Relaxed structures: Ga2PAs

In Ga2PAs, every Ga atom was replaced by Al or In. Each began in the structure of Ga2PAs, and the atoms and the lattice relaxed within its symmetry.

Ga2PAs (P3m1), relaxed in PBE (VASP):
{"group": "P3m1", "cell": {"a": 3.965, "c": 13.067}, "sites": [["As", "1a", 0, 0, 0.4403], ["As", "1c", "2/3", "1/3", 0.1832], ["Ga", "1a", 0, 0, 0.2501], ["Ga", "1a", 0, 0, 0.75], ["Ga", "1c", "2/3", "1/3", 0.5075], ["Ga", "1c", "2/3", "1/3", 0.9925], ["P", "1a", 0, 0, 0.9336], ["P", "1c", "2/3", "1/3", 0.6907]]}

Ga2PAs (P3m1), relaxed in PBEsol (GPAW):
{"group": "P3m1", "cell": {"a": 3.938, "c": 12.975}, "sites": [["As", "1a", 0, 0, 0.4398], ["As", "1c", "2/3", "1/3", 0.1834], ["Ga", "1a", 0, 0, 0.2501], ["Ga", "1a", 0, 0, 0.75], ["Ga", "1c", "2/3", "1/3", 0.5068], ["Ga", "1c", "2/3", "1/3", 0.9933], ["P", "1a", 0, 0, 0.9341], ["P", "1c", "2/3", "1/3", 0.6905]]}

Al2PAs (P3m1), relaxed in PBE (VASP):
{"group": "P3m1", "cell": {"a": 3.964, "c": 13.025}, "sites": [["Al", "1a", 0, 0, 0.2498], ["Al", "1a", 0, 0, 0.7499], ["Al", "1c", "2/3", "1/3", 0.5076], ["Al", "1c", "2/3", "1/3", 0.9921], ["As", "1a", 0, 0, 0.4404], ["As", "1c", "2/3", "1/3", 0.183], ["P", "1a", 0, 0, 0.9339], ["P", "1c", "2/3", "1/3", 0.6913]]}

In2PAs (P3m1), relaxed in PBE (VASP):
{"group": "P3m1", "cell": {"a": 4.287, "c": 14.09}, "sites": [["As", "1a", 0, 0, 0.44], ["As", "1c", "2/3", "1/3", 0.183], ["In", "1a", 0, 0, 0.25], ["In", "1a", 0, 0, 0.7499], ["In", "1c", "2/3", "1/3", 0.5074], ["In", "1c", "2/3", "1/3", 0.9925], ["P", "1a", 0, 0, 0.9341], ["P", "1c", "2/3", "1/3", 0.6911]]}

Al2PAs (P3m1), held on the lattice of Ga2PAs, relaxed in PBE (VASP):
{"group": "P3m1", "cell": {"a": 3.965, "c": 13.067}, "sites": [["Al", "1a", 0, 0, 0.2499], ["Al", "1a", 0, 0, 0.75], ["Al", "1c", "2/3", "1/3", 0.5077], ["Al", "1c", "2/3", "1/3", 0.9922], ["As", "1a", 0, 0, 0.4403], ["As", "1c", "2/3", "1/3", 0.1829], ["P", "1a", 0, 0, 0.9338], ["P", "1c", "2/3", "1/3", 0.6912]]}

Al2PAs (P3m1), held on the lattice of Ga2PAs, relaxed in PBEsol (GPAW):
{"group": "P3m1", "cell": {"a": 3.938, "c": 12.976}, "sites": [["Al", "1a", 0, 0, 0.2499], ["Al", "1a", 0, 0, 0.75], ["Al", "1c", "2/3", "1/3", 0.5074], ["Al", "1c", "2/3", "1/3", 0.9925], ["As", "1a", 0, 0, 0.4401], ["As", "1c", "2/3", "1/3", 0.1829], ["P", "1a", 0, 0, 0.934], ["P", "1c", "2/3", "1/3", 0.6911]]}
